Relaxed structures: Ca2ZrO4

Films of Ca2ZrO4 with (010) faces were cut to different thicknesses. Each has the bulk's composition, and bare surfaces. Indices refer to the conventional cell of the ordered crystal (Pbam). The in-plane lattice was held at the bulk's, and all atoms relaxed.

Ca2ZrO4 (Pbam), relaxed in r2SCAN+D3(BJ)-ATM:
{"group": "Pbam", "cell": {"a": 5.702, "b": 9.814, "c": 3.282}, "sites": [["Ca", "4g", 0.0668, 0.3197, 0], ["O", "4g", 0.2297, 0.0439, 0], ["O", "4h", 0.1391, 0.805, 0.5], ["Zr", "2b", 0, 0, 0.5]]}

The (010) surface of Ca2ZrO4 (Pbam), 4.9 Å film, relaxed in HSE06:
7
Lattice="3.2841 0 0 0 5.7083 0 0 0 16.8266" pbc="T T F"
O 1.642 4.649 6.649
Ca 0 3.329 6.814
O 0 1.309 7.903
Zr 1.642 0 8.413
O 0 4.399 8.923
Ca 0 2.38 10.013
O 1.642 1.059 10.178

The (010) surface of Ca2ZrO4 (Pbam), 4.9 Å film, relaxed in PBEsol:
7
Lattice="3.271 0 0 0 5.6852 0 0 0 16.8266" pbc="T T F"
O 1.636 4.639 6.64
Ca 0 3.321 6.822
O 0 1.315 7.914
Zr 1.636 0 8.413
O 0 4.37 8.912
Ca 0 2.364 10.004
O 1.636 1.046 10.187

The (010) surface of Ca2ZrO4 (Pbam), 4.9 Å film, relaxed in r2SCAN:
7
Lattice="3.2889 0 0 0 5.7165 0 0 0 16.8266" pbc="T T F"
O 1.644 4.661 6.638
Ca 0 3.333 6.809
O 0 1.319 7.908
Zr 1.644 0 8.413
O 0 4.398 8.919
Ca 0 2.384 10.018
O 1.644 1.055 10.188

The (010) surface of Ca2ZrO4 (Pbam), 4.9 Å film, relaxed in r2SCAN+D3(BJ)-ATM:
7
Lattice="3.2829 0 0 0 5.7021 0 0 0 16.8266" pbc="T T F"
O 1.641 4.653 6.635
Ca 0 3.323 6.807
O 0 1.318 7.91
Zr 1.641 0 8.413
O 0 4.384 8.917
Ca 0 2.379 10.02
O 1.641 1.049 10.191

The (010) surface of Ca2ZrO4 (Pbam), 9.8 Å film, relaxed in HSE06:
14
Lattice="3.2841 0 0 0 5.7083 0 0 0 21.7204" pbc="T T F"
O 1.642 4.655 6.62
Ca 0 3.337 6.865
O 0 1.35 7.925
Zr 1.642 0.039 8.333
O 0 4.464 8.906
O 1.642 0.806 10.265
Ca 0 2.474 10.267
O 1.642 3.66 11.455
Ca 0 5.328 11.454
O 0 1.61 12.814
Zr 1.642 2.893 13.387
O 0 4.204 13.795
Ca 0 0.483 14.855
O 1.642 1.8 15.1

The (010) surface of Ca2ZrO4 (Pbam), 9.8 Å film, relaxed in PBEsol:
14
Lattice="3.271 0 0 0 5.6852 0 0 0 21.7204" pbc="T T F"
O 1.636 4.643 6.635
Ca 0 3.33 6.895
O 0 1.359 7.964
Zr 1.636 0.041 8.357
O 0 4.436 8.921
O 1.636 0.793 10.294
Ca 0 2.454 10.263
O 1.636 3.636 11.427
Ca 0 5.297 11.457
O 0 1.593 12.799
Zr 1.636 2.884 13.364
O 0 4.201 13.756
Ca 0 0.487 14.825
O 1.636 1.8 15.086

The (010) surface of Ca2ZrO4 (Pbam), 9.8 Å film, relaxed in r2SCAN:
14
Lattice="3.2889 0 0 0 5.7165 0 0 0 21.7204" pbc="T T F"
O 1.644 4.667 6.614
Ca 0 3.343 6.865
O 0 1.361 7.94
Zr 1.644 0.039 8.34
O 0 4.463 8.911
O 1.644 0.802 10.279
Ca 0 2.473 10.262
O 1.644 3.661 11.442
Ca 0 5.332 11.459
O 0 1.605 12.809
Zr 1.644 2.898 13.381
O 0 4.219 13.78
Ca 0 0.484 14.855
O 1.644 1.809 15.106

The (010) surface of Ca2ZrO4 (Pbam), 9.8 Å film, relaxed in r2SCAN+D3(BJ)-ATM:
14
Lattice="3.2829 0 0 0 5.7021 0 0 0 21.7204" pbc="T T F"
O 1.641 4.658 6.619
Ca 0 3.333 6.87
O 0 1.361 7.95
Zr 1.641 0.039 8.348
O 0 4.449 8.916
O 1.641 0.8 10.284
Ca 0 2.467 10.261
O 1.641 3.651 11.436
Ca 0 5.318 11.46
O 0 1.598 12.805
Zr 1.641 2.89 13.373
O 0 4.212 13.77
Ca 0 0.482 14.85
O 1.641 1.807 15.102

The (010) surface of Ca2ZrO4 (Pbam), 14.7 Å film, relaxed in HSE06:
21
Lattice="3.2841 0 0 0 5.7083 0 0 0 26.6143" pbc="T T F"
O 1.642 4.67 6.594
Ca 0 3.349 6.829
O 0 1.365 7.913
Zr 1.642 0.041 8.32
O 0 4.468 8.868
Ca 0 2.482 10.2
O 1.642 0.811 10.253
O 1.642 3.661 11.408
Ca 0 5.34 11.489
O 0 1.562 12.845
Zr 1.642 2.854 13.307
O 0 4.146 13.769
Ca 0 0.369 15.125
O 1.642 2.047 15.206
Ca 0 3.226 16.414
O 1.642 4.897 16.361
O 0 1.24 17.746
Zr 1.642 5.667 18.295
O 0 4.344 18.701
Ca 0 2.359 19.785
O 1.642 1.038 20.02

The (010) surface of Ca2ZrO4 (Pbam), 14.7 Å film, relaxed in PBEsol:
21
Lattice="3.271 0 0 0 5.6852 0 0 0 26.6143" pbc="T T F"
O 1.636 4.656 6.632
Ca 0 3.341 6.882
O 0 1.371 7.971
Zr 1.636 0.043 8.365
O 0 4.44 8.907
Ca 0 2.464 10.223
O 1.636 0.802 10.304
O 1.636 3.643 11.404
Ca 0 5.309 11.512
O 0 1.543 12.855
Zr 1.636 2.843 13.307
O 0 4.142 13.759
Ca 0 0.377 15.103
O 1.636 2.042 15.211
O 1.636 4.883 16.311
Ca 0 3.221 16.391
O 0 1.246 17.707
Zr 1.636 5.642 18.249
O 0 4.315 18.643
Ca 0 2.345 19.733
O 1.636 1.029 19.982

The (010) surface of Ca2ZrO4 (Pbam), 14.7 Å film, relaxed in r2SCAN:
21
Lattice="3.2889 0 0 0 5.7165 0 0 0 26.6143" pbc="T T F"
O 1.644 4.681 6.595
Ca 0 3.354 6.835
O 0 1.374 7.931
Zr 1.644 0.042 8.332
O 0 4.467 8.879
Ca 0 2.482 10.204
O 1.644 0.809 10.273
O 1.644 3.664 11.401
Ca 0 5.343 11.497
O 0 1.557 12.847
Zr 1.644 2.858 13.307
O 0 4.16 13.767
Ca 0 0.374 15.118
O 1.644 2.052 15.214
O 1.644 4.908 16.342
Ca 0 3.234 16.41
O 0 1.249 17.735
Zr 1.644 5.675 18.283
O 0 4.342 18.683
Ca 0 2.363 19.779
O 1.644 1.036 20.019

The (010) surface of Ca2ZrO4 (Pbam), 14.7 Å film, relaxed in r2SCAN+D3(BJ)-ATM:
21
Lattice="3.2829 0 0 0 5.7021 0 0 0 26.6143" pbc="T T F"
O 1.641 4.672 6.609
Ca 0 3.343 6.85
O 0 1.373 7.95
Zr 1.641 0.04 8.349
O 0 4.453 8.894
Ca 0 2.475 10.214
O 1.641 0.806 10.287
O 1.641 3.655 11.403
Ca 0 5.328 11.506
O 0 1.55 12.85
Zr 1.641 2.851 13.307
O 0 4.152 13.764
Ca 0 0.374 15.109
O 1.641 2.047 15.211
O 1.641 4.896 16.327
Ca 0 3.227 16.401
O 0 1.249 17.721
Zr 1.641 5.662 18.266
O 0 4.329 18.664
Ca 0 2.359 19.764
O 1.641 1.03 20.006

The (010) surface of Ca2ZrO4 (Pbam), 19.6 Å film, relaxed in HSE06:
28
Lattice="3.2841 0 0 0 5.7083 0 0 0 31.5082" pbc="T T F"
O 1.642 4.662 6.573
Ca 0 3.341 6.809
O 0 1.356 7.892
Zr 1.642 0.033 8.298
O 0 4.46 8.847
O 1.642 0.802 10.233
Ca 0 2.474 10.181
O 1.642 3.649 11.385
Ca 0 5.33 11.464
O 0 1.558 12.836
Zr 1.642 2.86 13.293
O 0 4.155 13.724
Ca 0 0.372 15.059
O 1.642 2.052 15.196
O 1.642 4.906 16.313
Ca 0 3.226 16.449
O 0 1.301 17.785
Zr 1.642 0.006 18.215
O 0 4.412 18.672
Ca 0 2.476 20.044
O 1.642 0.795 20.123
O 1.642 3.656 21.275
Ca 0 5.328 21.328
O 0 1.606 22.661
Zr 1.642 2.887 23.21
O 0 4.21 23.616
Ca 0 0.487 24.699
O 1.642 1.808 24.935

The (010) surface of Ca2ZrO4 (Pbam), 19.6 Å film, relaxed in PBEsol:
28
Lattice="3.271 0 0 0 5.6852 0 0 0 31.5082" pbc="T T F"
O 1.636 4.65 6.632
Ca 0 3.335 6.884
O 0 1.364 7.972
Zr 1.636 0.037 8.365
O 0 4.433 8.907
Ca 0 2.457 10.226
O 1.636 0.794 10.304
O 1.636 3.631 11.404
Ca 0 5.3 11.508
O 0 1.54 12.864
Zr 1.636 2.847 13.316
O 0 4.148 13.738
Ca 0 0.376 15.063
O 1.636 2.042 15.222
O 1.636 4.884 16.287
Ca 0 3.218 16.446
O 0 1.306 17.77
Zr 1.636 0.005 18.192
O 0 4.383 18.644
Ca 0 2.458 20.001
O 1.636 0.789 20.104
O 1.636 3.636 21.204
Ca 0 5.299 21.282
O 0 1.591 22.601
Zr 1.636 2.88 23.143
O 0 4.207 23.537
Ca 0 0.492 24.624
O 1.636 1.808 24.876

The (010) surface of Ca2ZrO4 (Pbam), 19.6 Å film, relaxed in r2SCAN:
28
Lattice="3.2889 0 0 0 5.7165 0 0 0 31.5082" pbc="T T F"
O 1.644 4.673 6.579
Ca 0 3.346 6.821
O 0 1.367 7.916
Zr 1.644 0.034 8.316
O 0 4.46 8.864
Ca 0 2.475 10.191
O 1.644 0.8 10.257
O 1.644 3.653 11.384
Ca 0 5.334 11.477
O 0 1.553 12.841
Zr 1.644 2.864 13.299
O 0 4.167 13.729
Ca 0 0.375 15.06
O 1.644 2.055 15.209
O 1.644 4.913 16.3
Ca 0 3.233 16.448
O 0 1.309 17.779
Zr 1.644 0.005 18.209
O 0 4.411 18.667
Ca 0 2.476 20.032
O 1.644 0.795 20.124
O 1.644 3.659 21.251
Ca 0 5.333 21.317
O 0 1.602 22.644
Zr 1.644 2.893 23.192
O 0 4.225 23.593
Ca 0 0.488 24.688
O 1.644 1.815 24.929

The (010) surface of Ca2ZrO4 (Pbam), 19.6 Å film, relaxed in r2SCAN+D3(BJ)-ATM:
28
Lattice="3.2829 0 0 0 5.7021 0 0 0 31.5082" pbc="T T F"
O 1.641 4.664 6.603
Ca 0 3.336 6.845
O 0 1.365 7.945
Zr 1.641 0.034 8.343
O 0 4.446 8.889
Ca 0 2.468 10.21
O 1.641 0.799 10.282
O 1.641 3.645 11.397
Ca 0 5.32 11.495
O 0 1.547 12.853
Zr 1.641 2.857 13.309
O 0 4.159 13.737
Ca 0 0.375 15.062
O 1.641 2.049 15.215
O 1.641 4.9 16.293
Ca 0 3.226 16.446
O 0 1.308 17.771
Zr 1.641 0.006 18.199
O 0 4.398 18.656
Ca 0 2.469 20.013
O 1.641 0.794 20.111
O 1.641 3.65 21.227
Ca 0 5.319 21.298
O 0 1.595 22.619
Zr 1.641 2.885 23.165
O 0 4.216 23.564
Ca 0 0.485 24.663
O 1.641 1.813 24.905
